Crystal record: CaPbTi2S6 (P4/mmm)

CaPbTi2S6 was modelled from SrPbTi2S6 (P4/mmm; itself made from SrTiO3 by substitution) by replacing Sr by Ca.

Method
We optimised the atoms and lattice with plane-wave PBEsol in VASP, keeping the symmetry. For comparison we relaxed it with the machine-learned potential PET-OMat-S.

Computing times, on virtual CPUs of a shared server
Method | k-points | One run
PBEsol (VASP) | 7×7×4 | 3.8 min on 2 CPUs
rSCAN (VASP) | 7×7×4 | 4 min on 6 CPUs
PET-OMat-S | n/a | under 1 s on 1 CPU
One run is the wall time to compute the 10-atom cell from scratch, at fixed geometry with those k-points, plus any analysis of its bands, orbitals and charges, which differs between methods.

A machine-learned potential finds that this structure, once disturbed, distorts and gains at least 166 meV per atom. The density of states is a broadened average over interpolated bands, and can be 20% or more from the value at the Fermi level itself. The formation energy's elemental references include the S8 molecule.

Structure
The crystal is tetragonal (P4/mmm). Its primitive cell in extended XYZ format, in Å:
10
Lattice="4.6862 0 0 0 4.6862 0 0 0 9.3965" pbc="T T T"
S 0 2.343 2.375
S 2.343 0 2.375
S 2.343 2.343 0
S 0 2.343 7.021
S 2.343 0 7.021
S 2.343 2.343 4.698
Ti 2.343 2.343 2.366
Ti 2.343 2.343 7.03
Ca 0 0 4.698
Pb 0 0 0

Properties
Property | Method and value
Formation energy (eV/atom) | PBEsol gives −1.119, PET-OMat-S gives −1.065
Volume per atom (Å³) | PBEsol gives 20.64, PET-OMat-S gives 21.54
Density of states at E_F (states/eV per atom) | PBEsol gives 0.29

It has no band gap in PBEsol, and the states at the Fermi level are mainly S p and Ti d.

Stability
At 0 K, PET-OMat-S finds it unstable, with imaginary vibration at the zone centre (down to 170i cm⁻¹).